Relaxed structures: MoRu4Co3

Hydrostatic pressure was applied to MoRu4Co3. The atoms and the lattice relaxed at each pressure.

MoRu4Co3 (Cmm2), at 1.5 GPa, spin-polarized, relaxed in r2SCAN (VASP):
{"group": "Cmm2", "cell": {"a": 5.322, "b": 8.304, "c": 4.602}, "sites": [["Co", "2a", 0, 0, 0.6675], ["Co", "4d", 0.2495, 0, 0.1703], ["Mo", "2b", 0, 0.5, 0.6575], ["Ru", "4c", 0.25, 0.25, 0.8391], ["Ru", "4e", 0, 0.2446, 0.3282]]}

MoRu4Co3 (Cmm2), at 3 GPa, spin-polarized, relaxed in r2SCAN (VASP):
{"group": "Cmm2", "cell": {"a": 5.312, "b": 8.29, "c": 4.594}, "sites": [["Co", "2a", 0, 0, 0.6676], ["Co", "4d", 0.2494, 0, 0.1702], ["Mo", "2b", 0, 0.5, 0.6575], ["Ru", "4c", 0.25, 0.25, 0.839], ["Ru", "4e", 0, 0.2446, 0.3282]]}

MoRu4Co3 (Cmm2), at 3 GPa, spin-polarized, relaxed in PBEsol (VASP):
{"group": "Cmm2", "cell": {"a": 5.249, "b": 8.217, "c": 4.556}, "sites": [["Co", "2a", 0, 0, 0.6644], ["Co", "4d", 0.2452, 0, 0.17], ["Mo", "2b", 0, 0.5, 0.6602], ["Ru", "4c", 0.25, 0.25, 0.8393], ["Ru", "4e", 0, 0.2456, 0.3283]]}

MoRu4Co3 (Cmm2), at 4.5 GPa, spin-polarized, relaxed in r2SCAN (VASP):
{"group": "Cmm2", "cell": {"a": 5.303, "b": 8.276, "c": 4.585}, "sites": [["Co", "2a", 0, 0, 0.6676], ["Co", "4d", 0.2493, 0, 0.1702], ["Mo", "2b", 0, 0.5, 0.6576], ["Ru", "4c", 0.25, 0.25, 0.839], ["Ru", "4e", 0, 0.2446, 0.3283]]}

MoRu4Co3 (Cmm2), at 4.5 GPa, spin-polarized, relaxed in PBEsol (VASP):
{"group": "Cmm2", "cell": {"a": 5.24, "b": 8.205, "c": 4.548}, "sites": [["Co", "2a", 0, 0, 0.6646], ["Co", "4d", 0.2453, 0, 0.1699], ["Mo", "2b", 0, 0.5, 0.6603], ["Ru", "4c", 0.25, 0.25, 0.8393], ["Ru", "4e", 0, 0.2455, 0.3284]]}
